Relaxed structures: TiS2

Sheets with different numbers of (001) layers were taken from layered TiS2, stacked as in the bulk. Each sheet stands free in vacuum, and its atoms and in-plane lattice relaxed.

TiS2 (C2/m), relaxed in r2SCAN+D3(BJ) (our DFT code):
{"group": "C2/m", "cell": {"a": 5.895, "b": 3.403, "c": 11.758, "beta": 99.69}, "sites": [["S", "4i", 0.1244, 0.5, 0.8752], ["S", "4i", 0.2097, 0, 0.6328], ["Ti", "4i", 0.083, 0, 0.2459]]}

TiS2 (C2/m), relaxed in rVV10 (our DFT code):
{"group": "C2/m", "cell": {"a": 5.958, "b": 3.439, "c": 11.822, "beta": 99.83}, "sites": [["S", "4i", 0.1244, 0.5, 0.8762], ["S", "4i", 0.2082, 0, 0.6317], ["Ti", "4i", 0.0842, 0, 0.246]]}

TiS2 (C2/m), relaxed in LDA (CP2K):
{"group": "C2/m", "cell": {"a": 5.743, "b": 3.316, "c": 11.324, "beta": 99.82}, "sites": [["S", "4i", 0.1274, 0.5, 0.8828], ["S", "4i", 0.2086, 0, 0.6288], ["Ti", "4i", 0.0821, 0, 0.2442]]}

A sheet of TiS2 (C2/m), 1 layer, relaxed in r2SCAN+D3(BJ) (our DFT code):
3
Lattice="3.4096 -0.0002 0 -1.7047 2.9529 0 0 0 15.8479" pbc="T T F"
S -0.004 1.966 6.518
Ti 1.701 2.95 7.924
S 1.701 0.982 9.329

A sheet of TiS2 (C2/m), 1 layer, relaxed in rVV10 (our DFT code):
3
Lattice="3.4391 -0.0002 0 -1.7194 2.9785 0 0 0 15.8479" pbc="T T F"
S -0.004 1.983 6.5
Ti 1.716 2.976 7.924
S 1.715 0.99 9.347

A sheet of TiS2 (C2/m), 1 layer, relaxed in LDA (CP2K):
3
Lattice="3.3168 -0.0002 0 -1.6583 2.8726 0 0 0 15.8479" pbc="T T F"
S -0.004 1.913 6.507
Ti 1.655 2.87 7.924
S 1.654 0.955 9.34

A sheet of TiS2 (C2/m), 2 layers, relaxed in r2SCAN+D3(BJ) (our DFT code):
6
Lattice="3.4071 0.0001 0 -1.7031 2.9502 0 0 0 21.7579" pbc="T T F"
S 0.01 1.973 6.517
Ti 0.014 0.008 7.924
S 1.714 0.989 9.328
S 0.039 0.022 12.43
Ti 1.738 1.004 13.834
S 0.039 1.989 15.241

A sheet of TiS2 (C2/m), 2 layers, relaxed in rVV10 (our DFT code):
6
Lattice="3.4382 -0.0002 0 -1.719 2.9777 0 0 0 21.7579" pbc="T T F"
S 0.008 1.989 6.486
Ti 0.006 0.003 7.911
S 1.727 0.997 9.336
S 0.042 0.024 12.422
Ti 1.763 1.018 13.847
S 0.042 2.009 15.272

A sheet of TiS2 (C2/m), 2 layers, relaxed in LDA (CP2K):
6
Lattice="3.3153 -0.0002 0 -1.6575 2.8712 0 0 0 21.7579" pbc="T T F"
S 0.017 1.924 6.587
Ti 0.016 0.009 8.006
S 1.674 0.966 9.423
S 0.031 0.018 12.335
Ti 1.689 0.975 13.752
S 0.031 1.932 15.171

A sheet of TiS2 (C2/m), 3 layers, relaxed in r2SCAN+D3(BJ) (our DFT code):
9
Lattice="3.4053 -0.0002 0 -1.7025 2.9491 0 0 0 27.4859" pbc="T T F"
S 0.018 1.976 6.527
Ti 0.018 0.01 7.935
S 1.721 0.993 9.34
S 0.036 0.021 12.431
Ti 1.739 1.004 13.837
S 0.036 1.987 15.24
S 0.039 0.023 18.145
Ti 1.743 1.006 19.548
S 0.039 1.989 20.957

A sheet of TiS2 (C2/m), 3 layers, relaxed in rVV10 (our DFT code):
9
Lattice="3.4384 -0.0001 0 -1.719 2.9777 0 0 0 27.4859" pbc="T T F"
S 0.012 1.992 6.487
Ti 0.012 0.007 7.912
S 1.731 0.999 9.336
S 0.04 0.023 12.411
Ti 1.759 1.015 13.836
S 0.04 2.008 15.259
S 0.043 0.025 18.148
Ti 1.762 1.017 19.571
S 0.043 2.01 20.997

A sheet of TiS2 (C2/m), 3 layers, relaxed in LDA (CP2K):
9
Lattice="3.3145 -0.0002 0 -1.6571 2.8705 0 0 0 27.4859" pbc="T T F"
S 0.026 1.929 6.7
Ti 0.026 0.015 8.119
S 1.684 0.972 9.537
S 0.032 0.019 12.444
Ti 1.69 0.975 13.864
S 0.032 1.932 15.282
S 0.033 0.019 17.92
Ti 1.69 0.975 19.336
S 0.033 1.932 20.756

A sheet of TiS2 (C2/m), 4 layers, relaxed in r2SCAN+D3(BJ) (our DFT code):
12
Lattice="3.405 -0.0002 0 -1.7024 2.949 0 0 0 33.3959" pbc="T T F"
S 0.026 1.981 6.531
Ti 0.024 0.014 7.94
S 1.728 0.998 9.344
S 0.045 0.026 12.438
Ti 1.748 1.009 13.845
S 0.046 1.992 15.248
S 0.052 0.03 18.148
Ti 1.755 1.013 19.551
S 0.052 1.996 20.957
S 1.774 1.024 24.051
Ti 0.074 2.008 25.456
S 0.072 0.042 26.865

A sheet of TiS2 (C2/m), 4 layers, relaxed in rVV10 (our DFT code):
12
Lattice="3.4387 -0.0001 0 -1.7191 2.9779 0 0 0 33.3959" pbc="T T F"
S 0.023 1.998 6.481
Ti 0.023 0.013 7.906
S 1.742 1.006 9.33
S 0.047 0.027 12.407
Ti 1.766 1.02 13.832
S 0.047 2.013 15.255
S 0.051 0.03 18.141
Ti 1.771 1.022 19.563
S 0.052 2.015 20.989
S 1.795 1.036 24.066
Ti 0.076 2.029 25.49
S 0.076 0.044 26.915

A sheet of TiS2 (C2/m), 4 layers, relaxed in LDA (CP2K):
12
Lattice="3.3151 0 0 -1.6573 2.8708 0 0 0 33.3959" pbc="T T F"
S 0.002 1.915 6.804
Ti 0.001 0.001 8.223
S 1.66 0.958 9.64
S 0.046 0.026 12.545
Ti 1.704 0.983 13.964
S 0.046 1.94 15.382
S 0.05 0.029 18.014
Ti 1.707 0.985 19.432
S 0.05 1.943 20.851
S 1.751 1.011 23.756
Ti 0.094 1.968 25.173
S 0.093 0.054 26.592
